Relaxed structures: PtSe

In PtSe, one Se atom in 16 was replaced by As or Sb. All runs used one cell of 32 atoms, in which the atoms and the lattice relaxed.

As substituting for Se in PtSe (P42/mmc), 1 in 16, relaxed in r2SCAN:
{"group": "I-42m", "cell": {"a": 10.344, "c": 12.929}, "sites": [["As", "2b", 0, 0, 0.5], ["Pt", "8i", 0.1229, 0.1229, 0.3761], ["Pt", "8i", 0.1254, 0.1254, 0.8749], ["Pt", "16j", 0.1234, 0.3733, 0.6247], ["Se", "2a", 0, 0, 0], ["Se", "4c", 0, 0.5, 0], ["Se", "4d", 0, 0.5, 0.25], ["Se", "4e", 0, 0, 0.2496], ["Se", "8i", 0.2485, 0.2485, 0.4996], ["Se", "8i", 0.2488, 0.2488, 0.7489]]}

As substituting for Se in PtSe (P42/mmc), 1 in 16, relaxed in PBEsol:
{"group": "I-42m", "cell": {"a": 10.285, "c": 12.858}, "sites": [["As", "2b", 0, 0, 0.5], ["Pt", "8i", 0.1232, 0.1232, 0.3756], ["Pt", "8i", 0.1254, 0.1254, 0.8751], ["Pt", "16j", 0.123, 0.3729, 0.6247], ["Se", "2a", 0, 0, 0], ["Se", "4c", 0, 0.5, 0], ["Se", "4d", 0, 0.5, 0.25], ["Se", "4e", 0, 0, 0.2494], ["Se", "8i", 0.2484, 0.2484, 0.4996], ["Se", "8i", 0.2488, 0.2488, 0.749]]}

Sb substituting for Se in PtSe (P42/mmc), 1 in 16, relaxed in r2SCAN:
{"group": "I-42m", "cell": {"a": 10.392, "c": 12.985}, "sites": [["Pt", "8i", 0.1243, 0.1243, 0.8751], ["Pt", "8i", 0.1278, 0.1278, 0.3692], ["Pt", "16j", 0.1208, 0.3711, 0.6234], ["Sb", "2b", 0, 0, 0.5], ["Se", "2a", 0, 0, 0], ["Se", "4c", 0, 0.5, 0], ["Se", "4d", 0, 0.5, 0.25], ["Se", "4e", 0, 0, 0.2483], ["Se", "8i", 0.2438, 0.2438, 0.7453], ["Se", "8i", 0.2488, 0.2488, 0.4978]]}

Sb substituting for Se in PtSe (P42/mmc), 1 in 16, relaxed in PBEsol:
{"group": "I-42m", "cell": {"a": 10.331, "c": 12.913}, "sites": [["Pt", "8i", 0.1244, 0.1244, 0.8756], ["Pt", "8i", 0.1281, 0.1281, 0.3684], ["Pt", "16j", 0.1199, 0.3703, 0.6234], ["Sb", "2b", 0, 0, 0.5], ["Se", "2a", 0, 0, 0], ["Se", "4c", 0, 0.5, 0], ["Se", "4d", 0, 0.5, 0.25], ["Se", "4e", 0, 0, 0.2479], ["Se", "8i", 0.2436, 0.2436, 0.7454], ["Se", "8i", 0.2484, 0.2484, 0.498]]}
